Monoclinic Ga2Al2NSb3 from first principles

Ga2Al2NSb3 was built from Ga2Al2AsSb3 (C2; itself made from GaSb by substitution) by replacing As by N.

Structure relaxed by r2SCAN in the program VASP. Also run on that structure: the hybrid HSE06 (VASP). Relaxed separately: PBEsol (VASP).

Computing times, on virtual CPUs of a shared Intel Xeon server
Method | k-points | One run
r2SCAN (VASP) | 5×5×5 | 4.2 min on 2 CPUs
PBEsol (VASP) | 5×5×5 | 3 min on 1 CPU
LAK (VASP) | 5×5×5 | 4.7 min on 2 CPUs
TM (VASP) | 5×5×5 | 6.8 min on 1 CPU
HSE06 (VASP) | 3×3×3 | 2.3 min on 16 CPUs
HSEsol (VASP) | 3×3×3 | 2 min on 16 CPUs
One run is the wall time to compute the 8-atom cell from scratch, at fixed geometry with those k-points, plus any analysis of its bands, orbitals and charges, which differs between methods.

Spin-orbit coupling is left out of the properties listed below, though the crystal holds Sb.

The crystal is monoclinic (C2). Its primitive cell in extended XYZ format, in Å:
8
Lattice="6.2762 -2.8747 -0.0772 6.2762 2.8747 -0.0772 -2.5725 0 5.1543" pbc="T T T"
Al 9.749 0.389 2.906
Al 0.23 0.389 2.093
Ga 5.578 1.023 4.076
Ga 4.402 1.023 0.924
N 4.99 2.203 2.5
Sb 6.276 -0.706 -0.077
Sb 2.483 -0.723 1.283
Sb 7.496 -0.723 3.717

Al has 1 N at 1.91 and 3 Sb at 2.64 to 2.76 Å; Ga has 1 N at 2.06 and 3 Sb at 2.62 to 2.74 Å.

At 0 K, PBEsol finds no imaginary vibration at the zone centre.

Band gap (eV): r2SCAN gives 0.29, HSE06 gives 0.56, PBEsol gives 0.00
Formation energy (eV/atom): r2SCAN gives −0.267, PBEsol gives −0.180
Volume per atom (Å³): r2SCAN gives 23.11, PBEsol gives 22.89
Bulk modulus (GPa): r2SCAN gives 73, PBEsol gives 70
Shear modulus (GPa): r2SCAN gives 41, PBEsol gives 34
Debye temperature from elasticity (K): r2SCAN gives 329, PBEsol gives 301

The r2SCAN gap is so narrow that the bands may be crossed or inverted.